Trigonal Sc5Al3N8 from first principles

Sc5Al3N8 was derived from In5Al3N8 (P3m1; itself made from InN by substitution) by replacing In by Sc.

Method
Structure relaxed by PBE in the program VASP. Relaxed separately: the machine-learned potential PET-MAD-S 1.6.

Computing times, on virtual CPUs of a shared server
Method | k-points | One run
PBE (VASP) | 9×9×1 | 5.7 min on 1 CPU
PET-MAD-S 1.6 | n/a | under 1 s on 1 CPU
One run is the wall time to compute the 16-atom cell from scratch, at fixed geometry with those k-points, plus any analysis of its bands, orbitals and charges, which differs between methods.

In PBE, the valence edge lies off the points of symmetry and was only roughly located, which at times puts the hole mass 10% or more off.

Properties
Band gap (eV): PBE gives 2.95
Formation energy (eV/atom): PBE gives −1.491, PET-MAD-S 1.6 gives −1.747
Volume per atom (Å³): PBE gives 13.04, PET-MAD-S 1.6 gives 12.84
Bulk modulus (GPa): PET-MAD-S 1.6 gives 157
Harmonic-mean electron mass (m_e): PBE gives 0.359
Harmonic-mean hole mass (m_e): PBE gives 6.75

In PBE the gap is indirect; the valence edge is mainly N p; the conduction edge is mainly N s and Al s.

Stability
At 0 K, PET-MAD-S 1.6 finds no imaginary vibration in a supercell of 64 atoms.

Structure
The crystal is trigonal (P3m1). Its primitive cell in extended XYZ format, in Å:
16
Lattice="1.7021 -2.9481 0 1.7021 2.9481 0 0 0 20.782" pbc="T T T"
N 1.702 0.983 15.928
N 1.702 -0.983 18.718
N 1.702 0.983 10.842
N 1.702 -0.983 13.58
N 1.702 0.983 5.753
N 1.702 -0.983 8.491
N 1.702 0.983 0.696
N 1.702 -0.983 3.402
Al 1.702 -0.983 15.467
Al 1.702 -0.983 10.378
Al 1.702 -0.983 5.288
Sc 1.702 0.983 18.088
Sc 1.702 -0.983 0.075
Sc 1.702 0.983 13.004
Sc 1.702 0.983 7.914
Sc 1.702 0.983 2.837

Sc has 4 N at 2.05 to 2.16 Å; Al has 4 N at 1.89 to 2.02 Å.